Relaxed structures: Cu2ZnSnS4

One point defect at a time was put into Cu2ZnSnS4: Cu-on-Sn antisite; S interstitial. The perfect cell has 32 atoms. Its lattice was held, and the atoms relaxed.

A neutral Cu-on-Sn antisite in Cu2ZnSnS4 (I-42m), 32-atom cell, relaxed in PBEsol (VASP):
{"group": "I-4m2", "cell": {"a": 7.601, "c": 21.533}, "sites": [["Cu", "2a", 0, 0, 0], ["Cu", "16j", 0.2407, 0.2494, 0.8785], ["S", "8i", 0, 0.2397, 0.1818], ["S", "8i", 0, 0.2429, 0.6808], ["S", "8i", 0, 0.2431, 0.9389], ["S", "8i", 0, 0.2605, 0.4332], ["Sn", "2b", 0, 0, 0.5], ["Sn", "2c", 0, 0.5, 0.25], ["Sn", "2d", 0, 0.5, 0.75], ["Zn", "4e", 0, 0, 0.251], ["Zn", "4f", 0, 0.5, 0.5052]]}

A neutral S interstitial in Cu2ZnSnS4 (I-42m), 32-atom cell, relaxed in PBEsol (VASP):
33
Lattice="5.3747 5.3747 0 -5.3747 5.3747 0 0 5.3747 10.7666" pbc="T T T"
Zn -0.051 5.377 0
Sn 2.801 7.847 0.006
Zn -4.91 5.564 0.45
S -1.298 6.752 1.405
S 1.231 4.147 1.492
S 1.507 9.3 1.564
S 4.208 6.812 1.753
Cu -2.64 5.466 2.682
Cu 2.642 5.46 2.676
Cu -0.008 8.07 2.697
Cu 0.075 2.892 2.93
S -1.466 9.341 3.841
S -3.969 6.777 3.965
S 1.343 6.776 3.958
S -1.431 4.097 4.052
Sn -0.102 10.737 5.27
Zn -2.653 8.073 5.379
Zn 2.623 8.094 5.372
Sn 0.008 5.419 5.473
S 1.144 9.269 6.726
S -3.911 9.385 6.821
S -1.465 12.098 6.757
S -1.456 6.768 6.881
Cu 2.328 10.825 7.78
Cu 0.072 13.348 7.855
Cu -2.686 10.762 8.141
Cu -0.061 7.977 8.193
S 3.734 9.154 8.658
S 1.182 12.055 9.274
S 1.321 6.665 9.4
S -1.331 9.424 9.366
S 3.824 10.473 10.349
Sn 2.688 8.188 10.753
